Relaxed structures: Ra

Films of Ra with (110) faces were cut to different thicknesses. Each has the bulk's composition, and bare surfaces. The in-plane lattice was held at the bulk's, and all atoms relaxed.

Ra (Im-3m), relaxed in r2SCAN:
{"group": "Im-3m", "cell": {"a": 5.262}, "sites": [["Ra", "2a", 0, 0, 0]]}

Ra (Im-3m), relaxed in PBEsol:
{"group": "Im-3m", "cell": {"a": 5.064}, "sites": [["Ra", "2a", 0, 0, 0]]}

Ra (Im-3m), relaxed in r2SCAN+SOC:
{"group": "Im-3m", "cell": {"a": 5.249}, "sites": [["Ra", "2a", 0, 0, 0]]}

The (110) surface of Ra (Im-3m), 7.2 Å film, relaxed in r2SCAN:
2
Lattice="4.557 0 0 -1.519 4.2963 0 0 0 16.5833" pbc="T T F"
Ra 1.519 2.148 6.501
Ra 0 0 10.082

The (110) surface of Ra (Im-3m), 7.2 Å film, relaxed in PBEsol:
2
Lattice="4.3852 0 0 -1.4617 4.1344 0 0 0 16.5833" pbc="T T F"
Ra 1.462 2.067 6.544
Ra 0 0 10.04

The (110) surface of Ra (Im-3m), 10.7 Å film, relaxed in r2SCAN:
3
Lattice="4.557 0 0 -1.519 4.2963 0 0 0 20.1666" pbc="T T F"
Ra 1.519 2.148 6.434
Ra 0 0 10.083
Ra 1.519 2.148 13.732

The (110) surface of Ra (Im-3m), 10.7 Å film, relaxed in PBEsol:
3
Lattice="4.3852 0 0 -1.4617 4.1344 0 0 0 20.1666" pbc="T T F"
Ra 1.462 2.067 6.548
Ra 0 0 10.083
Ra 1.462 2.067 13.619

The (110) surface of Ra (Im-3m), 14.3 Å film, relaxed in r2SCAN:
4
Lattice="4.557 0 0 -1.519 4.2963 0 0 0 23.7499" pbc="T T F"
Ra 1.519 2.148 6.353
Ra 0 0 10.014
Ra 1.519 2.148 13.735
Ra 0 0 17.397

The (110) surface of Ra (Im-3m), 14.3 Å film, relaxed in PBEsol:
4
Lattice="4.3852 0 0 -1.4617 4.1344 0 0 0 23.7499" pbc="T T F"
Ra 1.462 2.067 6.534
Ra 0 0 10.08
Ra 1.462 2.067 13.67
Ra 0 0 17.216

The (110) surface of Ra (Im-3m), 17.9 Å film, relaxed in r2SCAN:
5
Lattice="4.557 0 0 -1.519 4.2963 0 0 0 27.3332" pbc="T T F"
Ra 1.519 2.148 6.287
Ra 0 0 9.947
Ra 1.519 2.148 13.667
Ra 0 0 17.386
Ra 1.519 2.148 21.046

The (110) surface of Ra (Im-3m), 17.9 Å film, relaxed in PBEsol:
5
Lattice="4.3852 0 0 -1.4617 4.1344 0 0 0 27.3332" pbc="T T F"
Ra 1.462 2.067 6.536
Ra 0 0 10.079
Ra 1.462 2.067 13.667
Ra 0 0 17.254
Ra 1.462 2.067 20.797

The (110) surface of Ra (Im-3m), 17.9 Å film, relaxed in r2SCAN+SOC:
5
Lattice="4.5459 0 0 -1.5153 4.2859 0 0 0 27.3332" pbc="T T F"
Ra 1.515 2.143 6.297
Ra 0 0 9.953
Ra 1.515 2.143 13.667
Ra 0 0 17.38
Ra 1.515 2.143 21.036
